MgZn2PAs (P3m1)

MgZn2PAs was built from MgCd2PAs (P3m1; itself made from CaCd2P2 by substitution) by replacing Cd by Zn.

How was it computed?
The geometry is from PBEsol (VASP, 450 eV cutoff) under symmetry constraints. Single-point runs followed with the hybrid PBE0@PBE (GPAW). Values from the machine-learned potential PET-MAD-S 1.6 and LDA (GPAW) follow a separate relaxation.

Computing times, on virtual CPUs of a shared server
Method | k-points | One run
PBEsol (VASP) | 10×10×5 | not given
LDA (GPAW) | 10×10×5 | 85 s on 2 CPUs
PBE0@PBE (GPAW) | 6×6×3 | 2 min on 2 CPUs
PET-MAD-S 1.6 | n/a | under 1 s on 1 CPU
One run is the wall time to compute the 5-atom cell from scratch, at fixed geometry with those k-points, plus any analysis of its bands, orbitals and charges, which differs between methods.

The PBE0@PBE k-mesh misses a band edge, which was reached by a step of 0.17 eV along the PBEsol bands. The formation energy's elemental references include orthorhombic P.

What does the calculation predict?
Property | PBEsol | PBE0@PBE | PET-MAD-S 1.6 | LDA
Band gap (eV) | 0.14 | 1.49 | n/a | 0.10
Formation energy (eV/atom) | −0.342 | n/a | −0.445 | −0.353
Volume per atom (Å³) | 17.86 | n/a | 18.21 | 17.26
Bulk modulus (GPa) | 74 | n/a | 72 | n/a
Shear modulus (GPa) | 38 | n/a | 32 | n/a
Highest TO phonon at Γ (cm⁻¹) | 263 | n/a | 263 | n/a

What is known of its stability?
At 0 K, PBEsol finds no imaginary vibration at the zone centre.

Where are the atoms?
data_MgZn2PAs
_symmetry_space_group_name_H-M 'P3m1'
_symmetry_Int_Tables_number 156
_cell_length_a 3.968
_cell_length_b 3.968
_cell_length_c 6.549
_cell_angle_alpha 90
_cell_angle_beta 90
_cell_angle_gamma 120
loop_
_atom_site_label
_atom_site_fract_x
_atom_site_fract_y
_atom_site_fract_z
Mg1 0.6667 0.3333 0.9935
P1 0.3333 0.6667 0.7566
As1 0 0 0.2359
Zn1 0 0 0.6351
Zn2 0.3333 0.6667 0.379

Mg has 3 As at 2.79 and 3 P at 2.77 Å.